Relaxed structures: TaNb3C4

A uniaxial stress strained TaNb3C4 along [001]. Positive strain is tensile. Indices refer to the conventional cell of the ordered crystal (Pmmm). On the cubic axes of the simpler crystal in which Nb and Ta aren't told apart, [001] is of the type <110>. The atoms and the rest of the lattice relaxed, so that the only stress is the imposed one.

TaNb3C4 (Pmmm), relaxed in r2SCAN (VASP):
{"group": "Pmmm", "cell": {"a": 3.167, "b": 4.478, "c": 6.334}, "sites": [["C", "1f", 0.5, 0.5, 0], ["C", "1h", 0.5, 0.5, 0.5], ["C", "2q", 0, 0, 0.2466], ["Nb", "1d", 0.5, 0, 0.5], ["Nb", "2r", 0, 0.5, 0.2532], ["Ta", "1b", 0.5, 0, 0]]}

TaNb3C4 (Pmmm), -1.5% uniaxial strain along [001], relaxed in r2SCAN (VASP):
{"group": "Pmmm", "cell": {"a": 3.184, "b": 4.489, "c": 6.238}, "sites": [["C", "1f", 0.5, 0.5, 0], ["C", "1h", 0.5, 0.5, 0.5], ["C", "2q", 0, 0, 0.2468], ["Nb", "1d", 0.5, 0, 0.5], ["Nb", "2r", 0, 0.5, 0.2529], ["Ta", "1b", 0.5, 0, 0]]}

TaNb3C4 (Pmmm), -1.5% uniaxial strain along [001], relaxed in PBEsol (Quantum ESPRESSO):
{"group": "Pmmm", "cell": {"a": 3.163, "b": 4.454, "c": 6.194}, "sites": [["C", "1f", 0.5, 0.5, 0], ["C", "1h", 0.5, 0.5, 0.5], ["C", "2q", 0, 0, 0.2476], ["Nb", "1d", 0.5, 0, 0.5], ["Nb", "2r", 0, 0.5, 0.2517], ["Ta", "1b", 0.5, 0, 0]]}

TaNb3C4 (Pmmm), +1.5% uniaxial strain along [001], relaxed in r2SCAN (VASP):
{"group": "Pmmm", "cell": {"a": 3.152, "b": 4.465, "c": 6.428}, "sites": [["C", "1f", 0.5, 0.5, 0], ["C", "1h", 0.5, 0.5, 0.5], ["C", "2q", 0, 0, 0.2465], ["Nb", "1d", 0.5, 0, 0.5], ["Nb", "2r", 0, 0.5, 0.2525], ["Ta", "1b", 0.5, 0, 0]]}

TaNb3C4 (Pmmm), +1.5% uniaxial strain along [001], relaxed in PBEsol (Quantum ESPRESSO):
{"group": "Pmmm", "cell": {"a": 3.126, "b": 4.435, "c": 6.382}, "sites": [["C", "1f", 0.5, 0.5, 0], ["C", "1h", 0.5, 0.5, 0.5], ["C", "2q", 0, 0, 0.2474], ["Nb", "1d", 0.5, 0, 0.5], ["Nb", "2r", 0, 0.5, 0.2513], ["Ta", "1b", 0.5, 0, 0]]}

TaNb3C4 (Pmmm), +3% uniaxial strain along [001], relaxed in r2SCAN (VASP):
{"group": "Pmmm", "cell": {"a": 3.138, "b": 4.453, "c": 6.523}, "sites": [["C", "1f", 0.5, 0.5, 0], ["C", "1h", 0.5, 0.5, 0.5], ["C", "2q", 0, 0, 0.2466], ["Nb", "1d", 0.5, 0, 0.5], ["Nb", "2r", 0, 0.5, 0.2511], ["Ta", "1b", 0.5, 0, 0]]}

TaNb3C4 (Pmmm), +3% uniaxial strain along [001], relaxed in PBEsol (Quantum ESPRESSO):
{"group": "Pmmm", "cell": {"a": 3.11, "b": 4.426, "c": 6.477}, "sites": [["C", "1f", 0.5, 0.5, 0], ["C", "1h", 0.5, 0.5, 0.5], ["C", "2q", 0, 0, 0.2473], ["Nb", "1d", 0.5, 0, 0.5], ["Nb", "2r", 0, 0.5, 0.2507], ["Ta", "1b", 0.5, 0, 0]]}

TaNb3C4 (Pmmm), +3% uniaxial strain along [001], other dimensions held, relaxed in r2SCAN (VASP):
{"group": "Pmmm", "cell": {"a": 3.167, "b": 4.478, "c": 6.523}, "sites": [["C", "1f", 0.5, 0.5, 0], ["C", "1h", 0.5, 0.5, 0.5], ["C", "2q", 0, 0, 0.2464], ["Nb", "1d", 0.5, 0, 0.5], ["Nb", "2r", 0, 0.5, 0.2515], ["Ta", "1b", 0.5, 0, 0]]}

TaNb3C4 (Pmmm), +3% uniaxial strain along [001], other dimensions held, relaxed in PBEsol (Quantum ESPRESSO):
{"group": "Pmmm", "cell": {"a": 3.144, "b": 4.445, "c": 6.477}, "sites": [["C", "1f", 0.5, 0.5, 0], ["C", "1h", 0.5, 0.5, 0.5], ["C", "2q", 0, 0, 0.2473], ["Nb", "1d", 0.5, 0, 0.5], ["Nb", "2r", 0, 0.5, 0.2506], ["Ta", "1b", 0.5, 0, 0]]}
